Relaxed structures: Sb2As2Se3Te3

A uniaxial stress strained Sb2As2Se3Te3 along [100]. Positive strain is tensile. Indices refer to the conventional cell of the ordered crystal (Pm). The atoms and the rest of the lattice relaxed, so that the only stress is the imposed one.

Sb2As2Se3Te3 (Pm), -2.4% uniaxial strain along [100], relaxed in PBE+D3(BJ) (VASP):
{"group": "Pm", "cell": {"a": 11.143, "b": 4.006, "c": 12.343, "beta": 91.02}, "sites": [["As", "1a", 0.0634, 0, 0.1361], ["As", "1a", 0.44, 0, 0.6405], ["As", "1b", 0.1655, 0.5, 0.5248], ["As", "1b", 0.5297, 0.5, 0.3743], ["Sb", "1a", 0.6667, 0, 0.9684], ["Sb", "1a", 0.8263, 0, 0.4791], ["Sb", "1b", 0.3457, 0.5, 0.0156], ["Sb", "1b", 0.9735, 0.5, 0.8526], ["Se", "1a", 0.0577, 0, 0.6137], ["Se", "1a", 0.1469, 0, 0.9545], ["Se", "1a", 0.3525, 0, 0.4584], ["Se", "1a", 0.4665, 0, 0.1207], ["Se", "1a", 0.6652, 0, 0.3081], ["Se", "1b", 0.5463, 0.5, 0.8599], ["Te", "1a", 0.8047, 0, 0.7669], ["Te", "1b", 0.2161, 0.5, 0.2205], ["Te", "1b", 0.2876, 0.5, 0.7172], ["Te", "1b", 0.6258, 0.5, 0.5705], ["Te", "1b", 0.8684, 0.5, 0.0632], ["Te", "1b", 0.9513, 0.5, 0.3552]]}

Sb2As2Se3Te3 (Pm), -1.2% uniaxial strain along [100], relaxed in PBE+D3(BJ) (VASP):
{"group": "Pm", "cell": {"a": 11.28, "b": 3.997, "c": 12.224, "beta": 90.91}, "sites": [["As", "1a", 0.0628, 0, 0.1361], ["As", "1a", 0.4402, 0, 0.6404], ["As", "1b", 0.1654, 0.5, 0.5245], ["As", "1b", 0.5305, 0.5, 0.3729], ["Sb", "1a", 0.6666, 0, 0.9705], ["Sb", "1a", 0.8247, 0, 0.4792], ["Sb", "1b", 0.3447, 0.5, 0.0158], ["Sb", "1b", 0.9738, 0.5, 0.8512], ["Se", "1a", 0.0588, 0, 0.614], ["Se", "1a", 0.1463, 0, 0.953], ["Se", "1a", 0.355, 0, 0.4563], ["Se", "1a", 0.4638, 0, 0.1219], ["Se", "1a", 0.6661, 0, 0.3066], ["Se", "1b", 0.5479, 0.5, 0.8612], ["Te", "1a", 0.8048, 0, 0.7677], ["Te", "1b", 0.2141, 0.5, 0.2212], ["Te", "1b", 0.2887, 0.5, 0.7172], ["Te", "1b", 0.6249, 0.5, 0.5709], ["Te", "1b", 0.8704, 0.5, 0.0636], ["Te", "1b", 0.9505, 0.5, 0.3557]]}

Sb2As2Se3Te3 (Pm), +1.2% uniaxial strain along [100], relaxed in PBE+D3(BJ) (VASP):
{"group": "Pm", "cell": {"a": 11.554, "b": 3.979, "c": 12.006, "beta": 90.71}, "sites": [["As", "1a", 0.0617, 0, 0.1363], ["As", "1a", 0.441, 0, 0.6402], ["As", "1b", 0.164, 0.5, 0.5241], ["As", "1b", 0.5309, 0.5, 0.3709], ["Sb", "1a", 0.6664, 0, 0.9746], ["Sb", "1a", 0.8199, 0, 0.4777], ["Sb", "1b", 0.3426, 0.5, 0.0165], ["Sb", "1b", 0.9743, 0.5, 0.8489], ["Se", "1a", 0.0611, 0, 0.6152], ["Se", "1a", 0.1449, 0, 0.9503], ["Se", "1a", 0.3618, 0, 0.4518], ["Se", "1a", 0.4591, 0, 0.1239], ["Se", "1a", 0.6669, 0, 0.303], ["Se", "1b", 0.5509, 0.5, 0.864], ["Te", "1a", 0.8052, 0, 0.7694], ["Te", "1b", 0.2105, 0.5, 0.2226], ["Te", "1b", 0.2913, 0.5, 0.7167], ["Te", "1b", 0.6237, 0.5, 0.572], ["Te", "1b", 0.8744, 0.5, 0.0649], ["Te", "1b", 0.9495, 0.5, 0.3572]]}

Sb2As2Se3Te3 (Pm), +2.4% uniaxial strain along [100], relaxed in PBE+D3(BJ) (VASP):
{"group": "Pm", "cell": {"a": 11.691, "b": 3.971, "c": 11.905, "beta": 90.62}, "sites": [["As", "1a", 0.0611, 0, 0.1365], ["As", "1a", 0.4417, 0, 0.64], ["As", "1b", 0.1625, 0.5, 0.524], ["As", "1b", 0.531, 0.5, 0.3698], ["Sb", "1a", 0.6662, 0, 0.9764], ["Sb", "1a", 0.8169, 0, 0.4765], ["Sb", "1b", 0.3415, 0.5, 0.017], ["Sb", "1b", 0.9742, 0.5, 0.8481], ["Se", "1a", 0.0625, 0, 0.6166], ["Se", "1a", 0.1439, 0, 0.949], ["Se", "1a", 0.3661, 0, 0.4491], ["Se", "1a", 0.457, 0, 0.1248], ["Se", "1a", 0.6673, 0, 0.3007], ["Se", "1b", 0.5523, 0.5, 0.8653], ["Te", "1a", 0.8053, 0, 0.7702], ["Te", "1b", 0.2088, 0.5, 0.2234], ["Te", "1b", 0.2929, 0.5, 0.7159], ["Te", "1b", 0.6235, 0.5, 0.5724], ["Te", "1b", 0.8762, 0.5, 0.0659], ["Te", "1b", 0.9493, 0.5, 0.3585]]}

Sb2As2Se3Te3 (Pm), +2.4% uniaxial strain along [100], other dimensions held, relaxed in PBE+D3(BJ) (VASP):
{"group": "Pm", "cell": {"a": 11.691, "b": 3.987, "c": 12.112, "beta": 90.83}, "sites": [["As", "1a", 0.061, 0, 0.134], ["As", "1a", 0.4424, 0, 0.639], ["As", "1b", 0.1648, 0.5, 0.5275], ["As", "1b", 0.5302, 0.5, 0.3738], ["Sb", "1a", 0.6665, 0, 0.9712], ["Sb", "1a", 0.819, 0, 0.4749], ["Sb", "1b", 0.3422, 0.5, 0.0192], ["Sb", "1b", 0.9743, 0.5, 0.85], ["Se", "1a", 0.0614, 0, 0.6152], ["Se", "1a", 0.1439, 0, 0.9504], ["Se", "1a", 0.3636, 0, 0.4526], ["Se", "1a", 0.4597, 0, 0.1227], ["Se", "1a", 0.6644, 0, 0.3051], ["Se", "1b", 0.5507, 0.5, 0.8642], ["Te", "1a", 0.8067, 0, 0.77], ["Te", "1b", 0.2084, 0.5, 0.221], ["Te", "1b", 0.2937, 0.5, 0.7156], ["Te", "1b", 0.6235, 0.5, 0.5728], ["Te", "1b", 0.8757, 0.5, 0.0634], ["Te", "1b", 0.948, 0.5, 0.3573]]}
